Relaxed structures: Al2PSb

Hydrostatic pressure was applied to Al2PSb. The atoms and the lattice relaxed at each pressure.

Al2PSb (P3m1), relaxed in GAM (VASP):
{"group": "P3m1", "cell": {"a": 4.123, "c": 6.849}, "sites": [["Al", "1a", 0, 0, 0.5279], ["Al", "1c", "2/3", "1/3", 0.9759], ["P", "1a", 0, 0, 0.8755], ["Sb", "1c", "2/3", "1/3", 0.3707]]}

Al2PSb (P3m1), relaxed in PBEsol+D3 (GPAW):
{"group": "P3m1", "cell": {"a": 4.071, "c": 6.743}, "sites": [["Al", "1a", 0, 0, 0.5257], ["Al", "1c", "2/3", "1/3", 0.9774], ["P", "1a", 0, 0, 0.8776], ["Sb", "1c", "2/3", "1/3", 0.3692]]}

Al2PSb (P3m1), relaxed in SCAN (VASP):
{"group": "P3m1", "cell": {"a": 4.095, "c": 6.78}, "sites": [["Al", "1a", 0, 0, 0.5259], ["Al", "1c", "2/3", "1/3", 0.9772], ["P", "1a", 0, 0, 0.8768], ["Sb", "1c", "2/3", "1/3", 0.3701]]}

Al2PSb (P3m1), at 1 GPa, relaxed in r2SCAN (VASP):
{"group": "P3m1", "cell": {"a": 4.081, "c": 6.76}, "sites": [["Al", "1a", 0, 0, 0.5263], ["Al", "1c", "2/3", "1/3", 0.977], ["P", "1a", 0, 0, 0.8769], ["Sb", "1c", "2/3", "1/3", 0.3698]]}

Al2PSb (P3m1), at 1 GPa, relaxed in GAM (VASP):
{"group": "P3m1", "cell": {"a": 4.099, "c": 6.815}, "sites": [["Al", "1a", 0, 0, 0.5284], ["Al", "1c", "2/3", "1/3", 0.9755], ["P", "1a", 0, 0, 0.876], ["Sb", "1c", "2/3", "1/3", 0.3701]]}

Al2PSb (P3m1), at 1 GPa, relaxed in PBEsol+D3 (GPAW):
{"group": "P3m1", "cell": {"a": 4.051, "c": 6.714}, "sites": [["Al", "1a", 0, 0, 0.5261], ["Al", "1c", "2/3", "1/3", 0.9772], ["P", "1a", 0, 0, 0.878], ["Sb", "1c", "2/3", "1/3", 0.3687]]}

Al2PSb (P3m1), at 1 GPa, relaxed in SCAN (VASP):
{"group": "P3m1", "cell": {"a": 4.075, "c": 6.752}, "sites": [["Al", "1a", 0, 0, 0.5262], ["Al", "1c", "2/3", "1/3", 0.977], ["P", "1a", 0, 0, 0.8771], ["Sb", "1c", "2/3", "1/3", 0.3697]]}

Al2PSb (P3m1), at 2 GPa, relaxed in r2SCAN (VASP):
{"group": "P3m1", "cell": {"a": 4.062, "c": 6.732}, "sites": [["Al", "1a", 0, 0, 0.5266], ["Al", "1c", "2/3", "1/3", 0.9768], ["P", "1a", 0, 0, 0.8773], ["Sb", "1c", "2/3", "1/3", 0.3694]]}

Al2PSb (P3m1), at 2 GPa, relaxed in GAM (VASP):
{"group": "P3m1", "cell": {"a": 4.078, "c": 6.783}, "sites": [["Al", "1a", 0, 0, 0.5288], ["Al", "1c", "2/3", "1/3", 0.9752], ["P", "1a", 0, 0, 0.8765], ["Sb", "1c", "2/3", "1/3", 0.3695]]}

Al2PSb (P3m1), at 2 GPa, relaxed in PBEsol+D3 (GPAW):
{"group": "P3m1", "cell": {"a": 4.031, "c": 6.687}, "sites": [["Al", "1a", 0, 0, 0.5264], ["Al", "1c", "2/3", "1/3", 0.977], ["P", "1a", 0, 0, 0.8784], ["Sb", "1c", "2/3", "1/3", 0.3682]]}

Al2PSb (P3m1), at 2 GPa, relaxed in SCAN (VASP):
{"group": "P3m1", "cell": {"a": 4.056, "c": 6.726}, "sites": [["Al", "1a", 0, 0, 0.5265], ["Al", "1c", "2/3", "1/3", 0.9768], ["P", "1a", 0, 0, 0.8774], ["Sb", "1c", "2/3", "1/3", 0.3693]]}

Al2PSb (P3m1), at 4 GPa, relaxed in r2SCAN (VASP):
{"group": "P3m1", "cell": {"a": 4.027, "c": 6.681}, "sites": [["Al", "1a", 0, 0, 0.5271], ["Al", "1c", "2/3", "1/3", 0.9763], ["P", "1a", 0, 0, 0.878], ["Sb", "1c", "2/3", "1/3", 0.3686]]}

Al2PSb (P3m1), at 4 GPa, relaxed in PBEsol (Quantum ESPRESSO):
{"group": "P3m1", "cell": {"a": 4.013, "c": 6.647}, "sites": [["Al", "1a", 0, 0, 0.527], ["Al", "1c", "2/3", "1/3", 0.9758], ["P", "1a", 0, 0, 0.8791], ["Sb", "1c", "2/3", "1/3", 0.3681]]}

Al2PSb (P3m1), at 4 GPa, relaxed in GAM (VASP):
{"group": "P3m1", "cell": {"a": 4.038, "c": 6.724}, "sites": [["Al", "1a", 0, 0, 0.5296], ["Al", "1c", "2/3", "1/3", 0.9745], ["P", "1a", 0, 0, 0.8774], ["Sb", "1c", "2/3", "1/3", 0.3685]]}

Al2PSb (P3m1), at 4 GPa, relaxed in PBEsol+D3 (GPAW):
{"group": "P3m1", "cell": {"a": 3.996, "c": 6.638}, "sites": [["Al", "1a", 0, 0, 0.5271], ["Al", "1c", "2/3", "1/3", 0.9765], ["P", "1a", 0, 0, 0.8791], ["Sb", "1c", "2/3", "1/3", 0.3673]]}

Al2PSb (P3m1), at 4 GPa, relaxed in SCAN (VASP):
{"group": "P3m1", "cell": {"a": 4.021, "c": 6.675}, "sites": [["Al", "1a", 0, 0, 0.5271], ["Al", "1c", "2/3", "1/3", 0.9764], ["P", "1a", 0, 0, 0.8781], ["Sb", "1c", "2/3", "1/3", 0.3684]]}
